Relaxed structures: NbSn2S3Se3

In NbSn2S3Se3, a fraction x of the Nb atoms was replaced by Zr. Every composition used one cell of 18 atoms with 2 of these sites, and the atoms and the lattice relaxed.

ZrSn2S3Se3 (P3m1), relaxed in PBE+D3(BJ) (GPAW):
{"group": "P3m1", "cell": {"a": 3.716, "c": 17.635}, "sites": [["S", "1b", "1/3", "2/3", 0.082], ["S", "1b", "1/3", "2/3", 0.4193], ["S", "1c", "2/3", "1/3", 0.9165], ["Se", "1b", "1/3", "2/3", 0.7587], ["Se", "1c", "2/3", "1/3", 0.2441], ["Se", "1c", "2/3", "1/3", 0.5767], ["Sn", "1a", 0, 0, 0.336], ["Sn", "1a", 0, 0, 0.9991], ["Zr", "1a", 0, 0, 0.6676]]}
